Relaxed structures: Ba2GeSi

The outermost plane of Si on both faces of a (010) film of Ba2GeSi was replaced by As, Sb or Pb. The film has 12 atoms in its cell. They relaxed, at the in-plane lattice that an earlier step gave it.

A (010) film of Ba2GeSi, about 8 Å thick (on the ordered crystal's own axes), relaxed in PBEsol (GPAW):
12
Lattice="4.1686 0 0 0 11.9799 0 0 0 17.9841" pbc="T T F"
Ge 0 0.67 6.609
Ba 0 4.188 6.596
Ba 2.084 7.81 6.566
Si 2.084 11.295 6.696
Ba 2.084 1.757 8.992
Si 2.084 5.259 8.992
Ge 0 6.728 8.992
Ba 0 10.211 8.992
Si 2.084 11.295 11.288
Ge 0 0.67 11.375
Ba 0 4.188 11.388
Ba 2.084 7.81 11.418

A (010) film of Ba2GeSi, about 8 Å thick (on the ordered crystal's own axes), with As for the outermost Si, relaxed in PBEsol (GPAW):
12
Lattice="4.1686 0 0 0 11.9799 0 0 0 17.852" pbc="T T F"
Ge 0 0.729 6.451
Ba 0 4.193 6.528
Ba 2.084 7.794 6.483
As 2.084 11.211 6.559
Ba 2.084 1.696 8.926
Si 2.084 5.28 8.926
Ge 0 6.762 8.926
Ba 0 10.288 8.926
Ba 0 4.193 11.324
As 2.084 11.211 11.293
Ge 0 0.729 11.401
Ba 2.084 7.794 11.369

A (010) film of Ba2GeSi, about 8 Å thick (on the ordered crystal's own axes), with Sb for the outermost Si, relaxed in PBEsol (GPAW):
12
Lattice="4.1686 0 0 0 11.9799 0 0 0 17.852" pbc="T T F"
Sb 2.084 11.217 6.178
Ba 0 4.236 6.475
Ba 2.084 7.687 6.484
Ge 0 0.853 6.626
Ba 2.084 1.726 8.926
Si 2.084 5.22 8.926
Ge 0 6.704 8.926
Ba 0 10.244 8.926
Ge 0 0.853 11.226
Ba 0 4.236 11.377
Ba 2.084 7.687 11.368
Sb 2.084 11.217 11.674

A (010) film of Ba2GeSi, about 8 Å thick (on the ordered crystal's own axes), with Pb for the outermost Si, relaxed in PBEsol (GPAW):
12
Lattice="4.1686 0 0 0 11.9799 0 0 0 17.852" pbc="T T F"
Pb 2.084 11.232 5.981
Ba 0 4.199 6.486
Ba 2.084 7.655 6.468
Ge 0 0.845 6.676
Ba 2.084 1.787 8.926
Si 2.084 5.247 8.926
Ge 0 6.734 8.926
Ba 0 10.25 8.926
Ge 0 0.845 11.176
Ba 0 4.199 11.366
Ba 2.084 7.655 11.384
Pb 2.084 11.232 11.871
